Relaxed structures: InGaZnO4

Biaxial strain was applied to InGaZnO4 in the (11-20) plane. Positive strain is tensile. Indices refer to the conventional cell of the ordered crystal (R3m). The atoms and the rest of the lattice relaxed, so that the only stress is the imposed one.

InGaZnO4 (R3m), relaxed in r2SCAN (VASP):
{"group": "R3m", "cell": {"a": 3.319, "c": 25.807}, "sites": [["Ga", "3a", 0, 0, 0.4313], ["In", "3a", 0, 0, 0.2153], ["O", "3a", 0, 0, 0.0973], ["O", "3a", 0, 0, 0.3548], ["O", "3a", 0, 0, 0.507], ["O", "3a", 0, 0, 0.9232], ["Zn", "3a", 0, 0, 0.9997]]}

InGaZnO4 (R3m), relaxed in GAM (VASP):
{"group": "R3m", "cell": {"a": 3.382, "c": 26.357}, "sites": [["Ga", "3a", 0, 0, 0.4314], ["In", "3a", 0, 0, 0.2152], ["O", "3a", 0, 0, 0.0978], ["O", "3a", 0, 0, 0.355], ["O", "3a", 0, 0, 0.5076], ["O", "3a", 0, 0, 0.9226], ["Zn", "3a", 0, 0, 0.999]]}

InGaZnO4 (R3m), relaxed in BLYP (SIESTA):
{"group": "R3m", "cell": {"a": 3.41, "c": 26.357}, "sites": [["Ga", "3a", 0, 0, 0.4312], ["In", "3a", 0, 0, 0.2155], ["O", "3a", 0, 0, 0.0967], ["O", "3a", 0, 0, 0.3546], ["O", "3a", 0, 0, 0.5072], ["O", "3a", 0, 0, 0.9233], ["Zn", "3a", 0, 0, 0.0001]]}

InGaZnO4 (R3m), -3% biaxial strain in the (11-20) plane, relaxed in r2SCAN (VASP):
{"group": "Cm", "cell": {"a": 5.576, "b": 3.434, "c": 8.549, "beta": 102.56}, "sites": [["Ga", "2a", 0.4297, 0, 0.2933], ["In", "2a", 0.2178, 0, 0.6473], ["O", "2a", 0.0141, 0.5, 0.5222], ["O", "2a", 0.0863, 0, 0.2906], ["O", "2a", 0.3625, 0, 0.0612], ["O", "2a", 0.4207, 0.5, 0.7692], ["Zn", "2a", 0.4975, 0.5, 0.002]]}

InGaZnO4 (R3m), -3% biaxial strain in the (11-20) plane, relaxed in PBEsol (VASP):
{"group": "Cm", "cell": {"a": 5.574, "b": 3.435, "c": 8.546, "beta": 102.56}, "sites": [["Ga", "2a", 0.429, 0, 0.2933], ["In", "2a", 0.218, 0, 0.6473], ["O", "2a", 0.0146, 0.5, 0.5224], ["O", "2a", 0.0858, 0, 0.2904], ["O", "2a", 0.3628, 0, 0.0611], ["O", "2a", 0.4206, 0.5, 0.7692], ["Zn", "2a", 0.4979, 0.5, 0.0021]]}

InGaZnO4 (R3m), -3% biaxial strain in the (11-20) plane, relaxed in GAM (VASP):
{"group": "Cm", "cell": {"a": 5.683, "b": 3.487, "c": 8.729, "beta": 102.53}, "sites": [["Ga", "2a", 0.4286, 0, 0.2944], ["In", "2a", 0.218, 0, 0.6463], ["O", "2a", 0.0137, 0.5, 0.5237], ["O", "2a", 0.0872, 0, 0.2922], ["O", "2a", 0.3618, 0, 0.0625], ["O", "2a", 0.422, 0.5, 0.767], ["Zn", "2a", 0.4974, 0.5, 0.9997]]}

InGaZnO4 (R3m), -3% biaxial strain in the (11-20) plane, relaxed in BLYP (SIESTA):
{"group": "Cm", "cell": {"a": 5.729, "b": 3.519, "c": 8.732, "beta": 102.63}, "sites": [["Ga", "2a", 0.4287, 0, 0.293], ["In", "2a", 0.2176, 0, 0.6476], ["O", "2a", 0.0131, 0.5, 0.5224], ["O", "2a", 0.0864, 0, 0.2888], ["O", "2a", 0.362, 0, 0.0609], ["O", "2a", 0.4215, 0.5, 0.7697], ["Zn", "2a", 0.4992, 0.5, 0.0032]]}

InGaZnO4 (R3m), -1.5% biaxial strain in the (11-20) plane, relaxed in r2SCAN (VASP):
{"group": "Cm", "cell": {"a": 5.663, "b": 3.374, "c": 8.681, "beta": 102.56}, "sites": [["Ga", "2a", 0.4306, 0, 0.2935], ["In", "2a", 0.216, 0, 0.6466], ["O", "2a", 0.0099, 0.5, 0.5216], ["O", "2a", 0.0921, 0, 0.2912], ["O", "2a", 0.3589, 0, 0.0629], ["O", "2a", 0.4217, 0.5, 0.7694], ["Zn", "2a", 0.4995, 0.5, 0.0005]]}

InGaZnO4 (R3m), -1.5% biaxial strain in the (11-20) plane, relaxed in PBEsol (VASP):
{"group": "Cm", "cell": {"a": 5.66, "b": 3.373, "c": 8.678, "beta": 102.56}, "sites": [["Ga", "2a", 0.4303, 0, 0.2936], ["In", "2a", 0.2165, 0, 0.6466], ["O", "2a", 0.0106, 0.5, 0.5218], ["O", "2a", 0.0919, 0, 0.2912], ["O", "2a", 0.3585, 0, 0.0627], ["O", "2a", 0.422, 0.5, 0.7694], ["Zn", "2a", 0.4988, 0.5, 0.0003]]}

InGaZnO4 (R3m), -1.5% biaxial strain in the (11-20) plane, relaxed in GAM (VASP):
{"group": "Cm", "cell": {"a": 5.771, "b": 3.432, "c": 8.864, "beta": 102.53}, "sites": [["Ga", "2a", 0.4287, 0, 0.2943], ["In", "2a", 0.2174, 0, 0.6459], ["O", "2a", 0.0109, 0.5, 0.5232], ["O", "2a", 0.0918, 0, 0.2929], ["O", "2a", 0.3581, 0, 0.0639], ["O", "2a", 0.4235, 0.5, 0.7674], ["Zn", "2a", 0.4983, 0.5, 0.9983]]}

InGaZnO4 (R3m), -1.5% biaxial strain in the (11-20) plane, relaxed in BLYP (SIESTA):
{"group": "Cm", "cell": {"a": 5.818, "b": 3.46, "c": 8.867, "beta": 102.63}, "sites": [["Ga", "2a", 0.4298, 0, 0.2933], ["In", "2a", 0.2167, 0, 0.6471], ["O", "2a", 0.0099, 0.5, 0.522], ["O", "2a", 0.0918, 0, 0.2895], ["O", "2a", 0.3579, 0, 0.0624], ["O", "2a", 0.4228, 0.5, 0.7699], ["Zn", "2a", 0.4997, 0.5, 0.0016]]}

InGaZnO4 (R3m), +1.5% biaxial strain in the (11-20) plane, relaxed in r2SCAN (VASP):
{"group": "Cm", "cell": {"a": 5.835, "b": 3.27, "c": 8.945, "beta": 102.56}, "sites": [["Ga", "2a", 0.4321, 0, 0.2942], ["In", "2a", 0.2147, 0, 0.6454], ["O", "2a", 0.0046, 0.5, 0.5206], ["O", "2a", 0.1019, 0, 0.2924], ["O", "2a", 0.3514, 0, 0.0659], ["O", "2a", 0.4241, 0.5, 0.7695], ["Zn", "2a", 0.4998, 0.5, 0.9978]]}

InGaZnO4 (R3m), +1.5% biaxial strain in the (11-20) plane, relaxed in PBEsol (VASP):
{"group": "Cm", "cell": {"a": 5.833, "b": 3.268, "c": 8.943, "beta": 102.56}, "sites": [["Ga", "2a", 0.4321, 0, 0.294], ["In", "2a", 0.2145, 0, 0.6456], ["O", "2a", 0.0042, 0.5, 0.5208], ["O", "2a", 0.1018, 0, 0.2923], ["O", "2a", 0.3515, 0, 0.0656], ["O", "2a", 0.4242, 0.5, 0.7698], ["Zn", "2a", 0.0002, 0, 0.9976]]}

InGaZnO4 (R3m), +1.5% biaxial strain in the (11-20) plane, relaxed in GAM (VASP):
{"group": "Cm", "cell": {"a": 5.946, "b": 3.339, "c": 9.134, "beta": 102.53}, "sites": [["Ga", "2a", 0.4331, 0, 0.2951], ["In", "2a", 0.2142, 0, 0.6451], ["O", "2a", 0.0057, 0.5, 0.5225], ["O", "2a", 0.1022, 0, 0.2938], ["O", "2a", 0.3522, 0, 0.066], ["O", "2a", 0.4222, 0.5, 0.7673], ["Zn", "2a", 0.4991, 0.5, 0.996]]}

InGaZnO4 (R3m), +1.5% biaxial strain in the (11-20) plane, relaxed in BLYP (SIESTA):
{"group": "Cm", "cell": {"a": 5.995, "b": 3.365, "c": 9.137, "beta": 102.63}, "sites": [["Ga", "2a", 0.0676, 0.5, 0.7062], ["In", "2a", 0.2854, 0.5, 0.3539], ["O", "2a", 0.0764, 0, 0.2299], ["O", "2a", 0.1482, 0.5, 0.9352], ["O", "2a", 0.3992, 0.5, 0.7096], ["O", "2a", 0.495, 0, 0.4789], ["Zn", "2a", 0.4995, 0.5, 0.0006]]}

InGaZnO4 (R3m), +3% biaxial strain in the (11-20) plane, relaxed in r2SCAN (VASP):
{"group": "Cm", "cell": {"a": 5.921, "b": 3.227, "c": 9.078, "beta": 102.56}, "sites": [["Ga", "2a", 0.4326, 0, 0.2943], ["In", "2a", 0.2141, 0, 0.645], ["O", "2a", 0.0026, 0.5, 0.5202], ["O", "2a", 0.1056, 0, 0.2928], ["O", "2a", 0.3489, 0, 0.0671], ["O", "2a", 0.4246, 0.5, 0.7696], ["Zn", "2a", 0.0003, 0, 0.9969]]}

InGaZnO4 (R3m), +3% biaxial strain in the (11-20) plane, relaxed in PBEsol (VASP):
{"group": "Cm", "cell": {"a": 5.919, "b": 3.224, "c": 9.075, "beta": 102.56}, "sites": [["Ga", "2a", 0.0673, 0.5, 0.7059], ["In", "2a", 0.2862, 0.5, 0.3548], ["O", "2a", 0.0753, 0, 0.23], ["O", "2a", 0.1511, 0.5, 0.9333], ["O", "2a", 0.3943, 0.5, 0.7073], ["O", "2a", 0.498, 0, 0.4796], ["Zn", "2a", 0.4993, 0.5, 0.0033]]}

InGaZnO4 (R3m), +3% biaxial strain in the (11-20) plane, relaxed in GAM (VASP):
{"group": "Cm", "cell": {"a": 6.034, "b": 3.302, "c": 9.269, "beta": 102.53}, "sites": [["Ga", "2a", 0.433, 0, 0.2947], ["In", "2a", 0.2138, 0, 0.6448], ["O", "2a", 0.0046, 0.5, 0.5222], ["O", "2a", 0.1049, 0, 0.2939], ["O", "2a", 0.3503, 0, 0.0669], ["O", "2a", 0.422, 0.5, 0.7677], ["Zn", "2a", 0.0001, 0, 0.9954]]}

InGaZnO4 (R3m), +3% biaxial strain in the (11-20) plane, relaxed in BLYP (SIESTA):
{"group": "Cm", "cell": {"a": 6.084, "b": 3.324, "c": 9.273, "beta": 102.63}, "sites": [["Ga", "2a", 0.0662, 0.5, 0.706], ["In", "2a", 0.2859, 0.5, 0.3541], ["O", "2a", 0.0765, 0, 0.2298], ["O", "2a", 0.1508, 0.5, 0.9342], ["O", "2a", 0.3955, 0.5, 0.7093], ["O", "2a", 0.4965, 0, 0.4791], ["Zn", "2a", 0.5, 0.5, 0.0015]]}

InGaZnO4 (R3m), +3% biaxial strain in the (11-20) plane, other dimensions held, relaxed in r2SCAN (VASP):
{"group": "Cm", "cell": {"a": 5.921, "b": 3.319, "c": 9.078, "beta": 102.56}, "sites": [["Ga", "2a", 0.4324, 0, 0.2946], ["In", "2a", 0.2142, 0, 0.6449], ["O", "2a", 0.005, 0.5, 0.5208], ["O", "2a", 0.1016, 0, 0.2924], ["O", "2a", 0.3523, 0, 0.0668], ["O", "2a", 0.4228, 0.5, 0.7684], ["Zn", "2a", 0.0002, 0, 0.998]]}

InGaZnO4 (R3m), +3% biaxial strain in the (11-20) plane, other dimensions held, relaxed in PBEsol (VASP):
{"group": "Cm", "cell": {"a": 5.919, "b": 3.318, "c": 9.075, "beta": 102.56}, "sites": [["Ga", "2a", 0.4325, 0, 0.2943], ["In", "2a", 0.2144, 0, 0.6452], ["O", "2a", 0.005, 0.5, 0.5211], ["O", "2a", 0.1016, 0, 0.2922], ["O", "2a", 0.352, 0, 0.0664], ["O", "2a", 0.4232, 0.5, 0.7688], ["Zn", "2a", 0.4999, 0.5, 0.9979]]}

InGaZnO4 (R3m), +3% biaxial strain in the (11-20) plane, other dimensions held, relaxed in GAM (VASP):
{"group": "Cm", "cell": {"a": 6.034, "b": 3.382, "c": 9.269, "beta": 102.53}, "sites": [["Ga", "2a", 0.0673, 0.5, 0.7053], ["In", "2a", 0.2855, 0.5, 0.3551], ["O", "2a", 0.0783, 0, 0.233], ["O", "2a", 0.1476, 0.5, 0.9334], ["O", "2a", 0.3983, 0.5, 0.7068], ["O", "2a", 0.4935, 0, 0.4775], ["Zn", "2a", 0.0008, 0, 0.0031]]}

InGaZnO4 (R3m), +3% biaxial strain in the (11-20) plane, other dimensions held, relaxed in BLYP (SIESTA):
{"group": "Cm", "cell": {"a": 6.084, "b": 3.41, "c": 9.273, "beta": 102.63}, "sites": [["Ga", "2a", 0.067, 0.5, 0.7059], ["In", "2a", 0.2856, 0.5, 0.3543], ["O", "2a", 0.0774, 0, 0.2307], ["O", "2a", 0.1479, 0.5, 0.9344], ["O", "2a", 0.3991, 0.5, 0.7098], ["O", "2a", 0.4945, 0, 0.4786], ["Zn", "2a", 0.5, 0.5, 0.0005]]}
